Relaxed structures: TaMoSe4

In strained TaMoSe4, one Mo atom in 4 was replaced by V or W. All runs used one cell of 24 atoms, in which the atoms and the lattice normal to the strained plane relaxed.

V substituting for Mo in TaMoSe4 (P-6m2), under -0.75% of biaxial strain in the (0001) plane, 1 in 4, relaxed in PBE+D3(BJ) (VASP):
{"group": "P-6m2", "cell": {"a": 6.657, "c": 12.638}, "sites": [["Mo", "3j", 0.0015, 0.5008, 0], ["Se", "2g", 0, 0, 0.3645], ["Se", "2h", "1/3", "2/3", 0.1314], ["Se", "6n", 0.3274, 0.1637, 0.1285], ["Se", "6n", 0.5001, 0.0001, 0.3639], ["Ta", "1d", "1/3", "2/3", 0.5], ["Ta", "3k", 0.3338, 0.1669, 0.5], ["V", "1a", 0, 0, 0]]}

W substituting for Mo in TaMoSe4 (P-6m2), under -0.75% of biaxial strain in the (0001) plane, 1 in 4, relaxed in PBE+D3(BJ) (VASP):
{"group": "P-6m2", "cell": {"a": 6.657, "c": 12.716}, "sites": [["Mo", "3j", 0.0009, 0.5005, 0], ["Se", "2g", 0, 0, 0.365], ["Se", "2h", "1/3", "2/3", 0.1306], ["Se", "6n", 0, 0.5, 0.365], ["Se", "6n", 0.3335, 0.1667, 0.1305], ["Ta", "1d", "1/3", "2/3", 0.5], ["Ta", "3k", 0.3333, 0.1667, 0.5], ["W", "1a", 0, 0, 0]]}
